Relaxed structures: Gd4BiSbO4

In Gd4BiSbO4, every O atom was replaced by C, N or S. Each began in the structure of Gd4BiSbO4, and the atoms and the lattice relaxed within its symmetry.

Gd4BiSbO4 (P4/mmm), spin-polarized, relaxed in PBEsol:
{"group": "P4/mmm", "cell": {"a": 3.855, "c": 13.397}, "sites": [["Bi", "1d", 0.5, 0.5, 0.5], ["Gd", "2g", 0, 0, 0.3295], ["Gd", "2h", 0.5, 0.5, 0.159], ["O", "4i", 0, 0.5, 0.2457], ["Sb", "1a", 0, 0, 0]]}

Gd4BiSbO4 (P4/mmm), spin-polarized, relaxed in r2SCAN:
{"group": "P4/mmm", "cell": {"a": 3.894, "c": 13.559}, "sites": [["Bi", "1d", 0.5, 0.5, 0.5], ["Gd", "2g", 0, 0, 0.3285], ["Gd", "2h", 0.5, 0.5, 0.1595], ["O", "4i", 0, 0.5, 0.2456], ["Sb", "1a", 0, 0, 0]]}

Gd4BiSbO4 (P4/mmm), spin-polarized, relaxed in HSE06:
{"group": "P4/mmm", "cell": {"a": 3.894, "c": 13.609}, "sites": [["Bi", "1d", 0.5, 0.5, 0.5], ["Gd", "2g", 0, 0, 0.3272], ["Gd", "2h", 0.5, 0.5, 0.1597], ["O", "4i", 0, 0.5, 0.2453], ["Sb", "1a", 0, 0, 0]]}

Gd4BiSbO4 (P4/mmm), spin-polarized, relaxed in HISS:
{"group": "P4/mmm", "cell": {"a": 3.89, "c": 13.597}, "sites": [["Bi", "1d", 0.5, 0.5, 0.5], ["Gd", "2g", 0, 0, 0.3273], ["Gd", "2h", 0.5, 0.5, 0.1599], ["O", "4i", 0, 0.5, 0.2454], ["Sb", "1a", 0, 0, 0]]}

Gd4BiSbC4 (P4/mmm), spin-polarized, unstable to distortion according to a learned potential, relaxed in r2SCAN:
{"group": "P4/mmm", "cell": {"a": 3.64, "c": 15.68}, "sites": [["Bi", "1d", 0.5, 0.5, 0.5], ["C", "4i", 0, 0.5, 0.2465], ["Gd", "2g", 0, 0, 0.3443], ["Gd", "2h", 0.5, 0.5, 0.1479], ["Sb", "1a", 0, 0, 0]]}

Gd4BiSbC4 (P4/mmm), spin-polarized, unstable to distortion according to a learned potential, relaxed in HSE06:
{"group": "P4/mmm", "cell": {"a": 3.617, "c": 15.812}, "sites": [["Bi", "1d", 0.5, 0.5, 0.5], ["C", "4i", 0, 0.5, 0.2464], ["Gd", "2g", 0, 0, 0.3444], ["Gd", "2h", 0.5, 0.5, 0.1474], ["Sb", "1a", 0, 0, 0]]}

Gd4BiSbC4 (P4/mmm), spin-polarized, unstable to distortion according to a learned potential, relaxed in HISS:
{"group": "P4/mmm", "cell": {"a": 3.609, "c": 15.812}, "sites": [["Bi", "1d", 0.5, 0.5, 0.5], ["C", "4i", 0, 0.5, 0.2464], ["Gd", "2g", 0, 0, 0.3447], ["Gd", "2h", 0.5, 0.5, 0.1472], ["Sb", "1a", 0, 0, 0]]}

Gd4BiSbN4 (P4/mmm), spin-polarized, unstable to distortion according to a learned potential, relaxed in r2SCAN:
{"group": "P4/mmm", "cell": {"a": 4.058, "c": 13.148}, "sites": [["Bi", "1d", 0.5, 0.5, 0.5], ["Gd", "2g", 0, 0, 0.3207], ["Gd", "2h", 0.5, 0.5, 0.1685], ["N", "4i", 0, 0.5, 0.2454], ["Sb", "1a", 0, 0, 0]]}

Gd4BiSbN4 (P4/mmm), spin-polarized, unstable to distortion according to a learned potential, relaxed in HSE06:
{"group": "P4/mmm", "cell": {"a": 4.097, "c": 13.06}, "sites": [["Bi", "1d", 0.5, 0.5, 0.5], ["Gd", "2g", 0, 0, 0.3189], ["Gd", "2h", 0.5, 0.5, 0.1706], ["N", "4i", 0, 0.5, 0.2455], ["Sb", "1a", 0, 0, 0]]}

Gd4BiSbN4 (P4/mmm), spin-polarized, unstable to distortion according to a learned potential, relaxed in HISS:
{"group": "P4/mmm", "cell": {"a": 4.129, "c": 12.896}, "sites": [["Bi", "1d", 0.5, 0.5, 0.5], ["Gd", "2g", 0, 0, 0.3184], ["Gd", "2h", 0.5, 0.5, 0.1724], ["N", "4i", 0, 0.5, 0.2461], ["Sb", "1a", 0, 0, 0]]}

Gd4BiSbS4 (P4/mmm), spin-polarized, unstable to distortion according to a learned potential, relaxed in r2SCAN:
{"group": "P4/mmm", "cell": {"a": 4.491, "c": 13.956}, "sites": [["Bi", "1d", 0.5, 0.5, 0.5], ["Gd", "2g", 0, 0, 0.351], ["Gd", "2h", 0.5, 0.5, 0.1415], ["S", "4i", 0, 0.5, 0.2472], ["Sb", "1a", 0, 0, 0]]}

Gd4BiSbS4 (P4/mmm), spin-polarized, unstable to distortion according to a learned potential, relaxed in HISS:
{"group": "P4/mmm", "cell": {"a": 4.472, "c": 14.444}, "sites": [["Bi", "1d", 0.5, 0.5, 0.5], ["Gd", "2g", 0, 0, 0.3462], ["Gd", "2h", 0.5, 0.5, 0.1444], ["S", "4i", 0, 0.5, 0.2465], ["Sb", "1a", 0, 0, 0]]}

Gd4BiSbN4 (P4/mmm), held on the lattice of Gd4BiSbO4, spin-polarized, relaxed in PBEsol:
{"group": "P4/mmm", "cell": {"a": 3.855, "c": 13.396}, "sites": [["Bi", "1d", 0.5, 0.5, 0.5], ["Gd", "2g", 0, 0, 0.3268], ["Gd", "2h", 0.5, 0.5, 0.1637], ["N", "4i", 0, 0.5, 0.2458], ["Sb", "1a", 0, 0, 0]]}

Gd4BiSbN4 (P4/mmm), held on the lattice of Gd4BiSbO4, spin-polarized, relaxed in r2SCAN:
{"group": "P4/mmm", "cell": {"a": 3.894, "c": 13.559}, "sites": [["Bi", "1d", 0.5, 0.5, 0.5], ["Gd", "2g", 0, 0, 0.3275], ["Gd", "2h", 0.5, 0.5, 0.1637], ["N", "4i", 0, 0.5, 0.2463], ["Sb", "1a", 0, 0, 0]]}

Gd4BiSbN4 (P4/mmm), held on the lattice of Gd4BiSbO4, spin-polarized, relaxed in HSE06:
{"group": "P4/mmm", "cell": {"a": 3.894, "c": 13.611}, "sites": [["Bi", "1d", 0.5, 0.5, 0.5], ["Gd", "2g", 0, 0, 0.3281], ["Gd", "2h", 0.5, 0.5, 0.1627], ["N", "4i", 0, 0.5, 0.246], ["Sb", "1a", 0, 0, 0]]}

Gd4BiSbN4 (P4/mmm), held on the lattice of Gd4BiSbO4, spin-polarized, relaxed in HISS:
{"group": "P4/mmm", "cell": {"a": 3.89, "c": 13.6}, "sites": [["Bi", "1d", 0.5, 0.5, 0.5], ["Gd", "2g", 0, 0, 0.3301], ["Gd", "2h", 0.5, 0.5, 0.1616], ["N", "4i", 0, 0.5, 0.2465], ["Sb", "1a", 0, 0, 0]]}
